SrCuF4 (I41/a)

SrCuF4 was derived from SrZnF4 (I41/a) by replacing Zn by Cu.

How was it computed?
We optimised the atoms and lattice with plane-wave PBEsol in GPAW, keeping the symmetry. We then ran the hybrid HSE06 (VASP) and r2SCAN (Quantum ESPRESSO) on the result. For comparison we relaxed it with the machine-learned potential SevenNet-l3i5.

Computing times, on virtual CPUs of a shared AMD EPYC server
Method | k-points | One run
PBEsol (GPAW) | 7×7×7 | 4.8 min on 8 CPUs
r2SCAN (Quantum ESPRESSO) | 7×7×7 | not given
HSE06 (VASP) | 4×4×4 | not given
SevenNet-l3i5 | n/a | under 1 s on 1 CPU
One run is the wall time to compute the 12-atom cell from scratch, at fixed geometry with those k-points, plus any analysis of its bands, orbitals and charges, which differs between methods.

Bulk SrCuF4 was computed with parallel spins. At its relaxed geometry under PBEsol, one antiparallel start ends within 15 meV per magnetic atom, so the true order is left open.

What does the calculation predict?
Property | Method and value
Band gap (eV) | PBEsol gives 0.98, HSE06 gives 5.22, r2SCAN gives 1.80
Formation energy (eV/atom) | PBEsol gives −2.635, SevenNet-l3i5 gives −2.722
Spin moment per atom (μB) | PBEsol gives 0.17, HSE06 gives 0.17, r2SCAN gives 0.17
Volume per atom (Å³) | PBEsol gives 14.26, SevenNet-l3i5 gives 15.01
Bulk modulus (GPa) | SevenNet-l3i5 gives 59

In PBEsol the valence edge is mainly Cu d; the conduction edge is mainly Cu d.

What is known of its stability?
At 0 K, SevenNet-l3i5 finds no imaginary vibration at the zone centre.

Where are the atoms?
The crystal is tetragonal, I41/a (No. 88, origin choice 1), with a = 5.650 Å, c = 10.723 Å. Its sites are F 16f (0.208, 0.366, 0.0524); Cu 4b (0, 0, 1/2); Sr 4a (0, 0, 0). Sr has 8 F at 2.44 to 2.54 Å; Cu has 4 F at 1.90 Å.